Relaxed structures: Ti2CSi

One point defect at a time was put into strained Ti2CSi: Si vacancy; Ti vacancy (12-fold site). The perfect cell has 32 atoms. Its lattice was held, and the atoms relaxed.

Ti2CSi (Pmm2), under +0.8% of biaxial strain in the (001) plane (on the ordered crystal's own axes), relaxed in PBEsol (Quantum ESPRESSO):
{"group": "Pmm2", "cell": {"a": 2.82, "b": 2.98, "c": 6.39}, "sites": [["C", "1a", 0, 0, 0.3589], ["Si", "1b", 0, 0.5, 0.837], ["Ti", "1c", 0.5, 0, 0.1143], ["Ti", "1d", 0.5, 0.5, 0.4868]]}

A neutral Si vacancy in Ti2CSi (Pmm2), under +0.8% of biaxial strain in the (001) plane (on the ordered crystal's own axes), 32-atom cell, relaxed in PBEsol (Quantum ESPRESSO):
{"group": "Fmm2", "cell": {"a": 11.278, "b": 11.919, "c": 12.78}, "sites": [["C", "8c", 0, 0.1225, 0.8122], ["C", "8c", 0, 0.1263, 0.3277], ["C", "16e", 0.2486, 0.1246, 0.3202], ["Si", "4a", 0, 0, 0.0832], ["Si", "8b", 0.25, 0.25, 0.0807], ["Si", "8c", 0, 0.2375, 0.0801], ["Si", "8d", 0.2448, 0, 0.0807], ["Ti", "8d", 0.1236, 0, 0.2628], ["Ti", "8d", 0.13, 0, 0.7565], ["Ti", "16e", 0.124, 0.2492, 0.2557], ["Ti", "16e", 0.1246, 0.1225, 0.939], ["Ti", "16e", 0.1261, 0.1274, 0.4465]]}

A neutral Ti vacancy (12-fold site) in Ti2CSi (Pmm2), under +0.8% of biaxial strain in the (001) plane (on the ordered crystal's own axes), 32-atom cell, relaxed in PBEsol (Quantum ESPRESSO):
{"group": "Fmm2", "cell": {"a": 11.278, "b": 11.919, "c": 12.78}, "sites": [["C", "8d", 0.1266, 0, 0.321], ["C", "8d", 0.1294, 0, 0.7917], ["C", "16e", 0.125, 0.2482, 0.8271], ["Si", "16e", 0.1193, 0.1078, 0.0805], ["Si", "16e", 0.1247, 0.1097, 0.5801], ["Ti", "4a", 0, 0, 0.4369], ["Ti", "8b", 0.25, 0.25, 0.4532], ["Ti", "8c", 0, 0.119, 0.7686], ["Ti", "8c", 0, 0.1293, 0.2588], ["Ti", "8c", 0, 0.2493, 0.452], ["Ti", "8d", 0.2334, 0, 0.9317], ["Ti", "16e", 0.2464, 0.1292, 0.2568]]}
